Relaxed structures: Ru4Ni3

The outermost plane of Ru on both faces of a (100) film of Ru4Ni3 was replaced by Fe, Rh or Ir. The film has 14 atoms in its cell. They relaxed, at the in-plane lattice that an earlier step gave it.

A (100) film of Ru4Ni3, about 8 Å thick ({221} on the underlying cubic axes), relaxed in PBEsol:
14
Lattice="7.6274 0 0 0 2.6221 0 0 0 20.9235" pbc="T T F"
Ru 6.689 1.311 6.651
Ni 4.625 0 7.165
Ru 2.572 1.311 7.817
Ni 0.453 0 8.282
Ru 5.956 1.311 8.93
Ni 3.867 0 9.557
Ru 1.716 1.311 10.14
Ru 7.175 0 10.784
Ni 5.024 1.311 11.366
Ru 2.935 0 11.993
Ni 0.811 1.311 12.642
Ru 6.319 0 13.107
Ni 4.266 1.311 13.759
Ru 2.202 0 14.273

A (100) film of Ru4Ni3, about 8 Å thick ({221} on the underlying cubic axes), with Fe for the outermost Ru, spin-polarized, relaxed in PBEsol:
14
Lattice="7.6274 0 0 0 2.6221 0 0 0 20.6221" pbc="T T F"
Fe 6.66 1.311 6.556
Ni 4.651 0 7.041
Ru 2.583 1.311 7.673
Ni 0.431 0 8.069
Ru 5.954 1.311 8.813
Ni 3.868 0 9.414
Ru 1.692 1.311 9.978
Ru 7.199 0 10.644
Ni 5.023 1.311 11.208
Ru 2.937 0 11.809
Ni 0.833 1.311 12.553
Ru 6.308 0 12.949
Ni 4.24 1.311 13.581
Fe 2.231 0 14.066

A (100) film of Ru4Ni3, about 8 Å thick ({221} on the underlying cubic axes), with Rh for the outermost Ru, relaxed in PBEsol:
14
Lattice="7.6274 0 0 0 2.6221 0 0 0 20.6221" pbc="T T F"
Rh 6.685 1.311 6.461
Ni 4.602 0 7.029
Ru 2.576 1.311 7.678
Ni 0.451 0 8.141
Ru 5.949 1.311 8.795
Ni 3.873 0 9.419
Ru 1.715 1.311 9.997
Ru 7.177 0 10.625
Ni 5.019 1.311 11.203
Ru 2.942 0 11.828
Ni 0.812 1.311 12.481
Ru 6.315 0 12.944
Ni 4.289 1.311 13.593
Rh 2.206 0 14.161

A (100) film of Ru4Ni3, about 8 Å thick ({221} on the underlying cubic axes), with Ir for the outermost Ru, relaxed in PBEsol:
14
Lattice="7.6274 0 0 0 2.6221 0 0 0 20.6221" pbc="T T F"
Ir 6.682 1.311 6.469
Ni 4.604 0 7
Ru 2.579 1.311 7.673
Ni 0.458 0 8.116
Ru 5.946 1.311 8.803
Ni 3.873 0 9.415
Ru 1.713 1.311 9.996
Ru 7.178 0 10.626
Ni 5.018 1.311 11.207
Ru 2.946 0 11.819
Ni 0.806 1.311 12.506
Ru 6.312 0 12.949
Ni 4.287 1.311 13.622
Ir 2.209 0 14.153
